CaZn3O4 (C2/m)

This crystal was built from MgZn3O4 (C2/m; itself made from ZnO by substitution) by replacing Mg by Ca.

Method
Structure relaxed by LDA in a DFT program. Relaxed separately: the machine-learned potential SevenNet-l3i5.

Computing times, on virtual CPUs of a shared Intel Xeon (Granite Rapids) server
Method | k-points | One run
LDA | 12×12×7 | 3 min on 1 CPU
SevenNet-l3i5 | n/a | under 1 s on 1 CPU
One run is the wall time to compute the 8-atom cell from scratch, at fixed geometry with those k-points, plus any analysis of its bands, orbitals and charges, which differs between methods.

Properties
Band gap (eV): LDA gives 1.71
Formation energy (eV/atom): LDA gives −1.992, SevenNet-l3i5 gives −1.692
Volume per atom (Å³): LDA gives 10.18, SevenNet-l3i5 gives 11.28
Bulk modulus (GPa): SevenNet-l3i5 gives 89
Highest TO phonon at Γ (cm⁻¹): LDA gives 540, SevenNet-l3i5 gives 491

In LDA the gap is indirect; the valence edge is mainly O p and Zn d; the conduction edge is mainly Zn s and O s. The force field rigid-ion Morse disagrees on the bulk modulus, giving 127 GPa.

Stability
At 0 K, LDA finds no imaginary vibration at the zone centre, though SevenNet-l3i5 finds a vibration that is very soft or unstable.

Structure
Monoclinic, C2/m (No. 12), with a = 10.075 Å, b = 3.080 Å, c = 5.326 Å, β = 99.7°
O 4i (0.1362, 0, 0.364), 4i (0.3737, 0, 0.108)
Ca 2d (0, 1/2, 1/2)
Zn 2a (0, 0, 0), 4i (0.7465, 0, 0.243)

Ca has 6 O at 2.25 to 2.26 Å; Zn has 6 O at 2.05 to 2.22 Å.